Triclinic C16H48Ge4Ga2P2 from first principles

This crystal was derived from C16H48Ge4In2P2 (P-1) by replacing In by Ga.

Method
Structure relaxed by HSE06+D3 in the program VASP. Also run on that structure: G0W0@PBE (VASP).

Computing times, on virtual CPUs of a shared AMD EPYC server
Method | k-points | One run
HSE06+D3 (VASP) | 2×2×2 | not given
r2SCAN+D3(BJ) (our DFT code) | 2×2×2 | 63 s on 2 CPUs
r2SCAN+rVV10 (our DFT code) | 2×2×2 | 35 s on 2 CPUs
DD-r2SCANH (VASP) | 1×1×1 | not given
G0W0@PBE (VASP) | 2×2×1 | not given
evGW0@r2SCAN (VASP) | 1×1×1 | not given
One run is the wall time to compute the 72-atom cell from scratch, at fixed geometry with those k-points, plus any analysis of its bands, orbitals and charges, which differs between methods. One run of DD-r2SCANH (VASP) leaves out the run for its permittivity. Semilocal runs correct the energies, forces and stresses of HSE06+D3 (VASP) for a coarse k-mesh, and a single run's time leaves them out.

The G0W0@PBE gap is rough, as its basis and k-mesh aren't fully converged. HSE06+D3 (VASP): In tests on layered crystals, this functional mostly had a layer's own lattice within 1%, but put the layers 2 to 3% too far apart. The HSE06+D3 k-mesh is coarse, which can put its gap about 0.05 eV off.

Structure
The crystal is triclinic (P-1). Its primitive cell in extended XYZ format, in Å:
72
Lattice="9.0488 -0.1307 -0.0473 4.0163 8.4724 -0.0588 1.5133 1.514 9.3722" pbc="T T T"
H 9.273 7.345 8.658
H 5.305 2.511 0.608
H 8.796 7.09 -0.016
H 5.782 2.766 9.282
H 9.127 9.018 8.105
H 5.452 0.837 1.161
H 8.662 0.97 5.759
H 5.916 8.886 3.508
H 7.392 1.918 6.544
H 7.187 7.937 2.723
H 8.785 1.356 7.482
H 5.793 8.5 1.784
H 9.562 6.46 5.687
H 5.017 3.396 3.579
H 9.478 8.145 5.153
H 5.1 1.711 4.113
H 10.817 7.115 4.622
H 3.761 2.741 4.644
H 3.983 7.281 4.226
H 10.595 2.575 5.04
H 5.232 6.177 3.662
H 9.347 3.679 5.605
H 3.691 5.534 4.251
H 10.888 4.322 5.015
H 5.893 8.716 6.248
H 8.686 1.14 3.018
H 6.943 7.771 7.309
H 7.636 2.084 1.957
H 7.18 7.716 5.553
H 7.399 2.14 3.714
H 6.601 4.529 7.455
H 7.978 5.327 1.811
H 5.543 3.743 6.267
H 9.036 6.113 2.999
H 7.022 4.559 5.737
H 7.556 5.296 3.529
H 4.222 2.749 7.762
H 10.356 7.107 1.504
H 2.989 1.938 8.735
H 11.59 7.918 0.532
H 2.607 2.476 7.1
H 11.971 7.38 2.166
H 7.684 3.694 0.064
H 6.895 6.161 9.202
H 9.228 4.937 7.694
H 5.351 4.918 1.572
H 9.084 3.566 8.795
H 5.495 6.289 0.471
C 9.829 8.256 8.445
C 4.749 1.6 0.821
C 8.095 1.095 6.68
C 6.483 8.761 2.586
C 10.155 7.344 5.455
C 4.424 2.512 3.811
C 4.441 6.308 4.401
C 10.138 3.547 4.865
C 6.434 7.775 6.347
C 8.144 2.08 2.92
C 6.194 4.597 6.447
C 8.385 5.259 2.819
C 3.161 2.733 8.005
C 11.418 7.123 1.261
C 9.56 4.54 8.655
C 5.019 5.316 0.611
P 12.625 6.317 7.773
P 1.954 3.539 1.494
Ge 11.133 7.933 7.039
Ge 3.446 1.923 2.227
Ge 5.215 6.264 6.19
Ge 9.364 3.592 3.076
Ga 11.529 4.317 8.666
Ga 3.049 5.538 0.6

Properties
Method | Band gap (eV) | Volume per atom (Å³) | Harmonic-mean electron mass (m_e)
HSE06+D3 | 5.12 | 10.06 | 0.507
G0W0@PBE | 5.94 | n/a | n/a

In HSE06+D3 the gap is direct; the valence edge is mainly P p, C p and Ga p. The self-consistent evGW0@r2SCAN in the program VASP gives a band gap of 6.45 eV. The machine-learned potential MACE-MPA-0+D3(BJ) has no result, as it relaxes the crystal to another structure.